Crystal record: Ba2CuAs2 (Cmc21)

This crystal was derived from Ba2MgAs2 (Cmc21) by replacing Mg by Cu.

r2SCAN: meta-GGA DFT (VASP), gave the structure
PBEsol: plane-wave DFT (VASP), relaxed for itself
PET-OMat-S: machine-learned potential, relaxed for itself

Computing times, on virtual CPUs of a shared Intel Xeon server
Method | k-points | One run
r2SCAN (VASP) | 7×4×7 | 4.8 min on 16 CPUs
PBEsol (VASP) | 7×4×7 | 2.9 min on 6 CPUs
MS1 (VASP) | 7×4×7 | 12 min on 8 CPUs
HSE06 (VASP) | 4×2×4 | 21 min on 16 CPUs
PET-OMat-S | n/a | under 1 s on 1 CPU
One run is the wall time to compute the 10-atom cell from scratch, at fixed geometry with those k-points, plus any analysis of its bands, orbitals and charges, which differs between methods.

The density of states is a broadened average over interpolated bands, and can be 20% or more from the value at the Fermi level itself.

{"space_group": "Cmc21 (No. 36)", "abc_angstrom": [4.281, 18.23, 8.119], "angles": [90, 90, 90], "sites": [["Cu", "4a", 0, 0.6224, 0.4026], ["As", "4a", 0, 0.1495, 0.2804], ["As", "4a", 0, 0.4149, 0.184], ["Ba", "4a", 0, 0.0244, 0.9819], ["Ba", "4a", 0, 0.223, 0.6497]]}

Property | Method and value
Formation energy (eV/atom) | r2SCAN gives −0.964, PBEsol gives −0.786, PET-OMat-S gives −0.776
Volume per atom (Å³) | r2SCAN gives 31.68, PBEsol gives 30.39, PET-OMat-S gives 32.13
Bulk modulus (GPa) | PET-OMat-S gives 34
Density of states at E_F (states/eV per atom) | r2SCAN gives 0.61, PBEsol gives 0.65

It has no band gap in r2SCAN, and the states at the Fermi level are mainly As p and Cu d.

At 0 K, PET-OMat-S finds no imaginary vibration in a supercell of 80 atoms.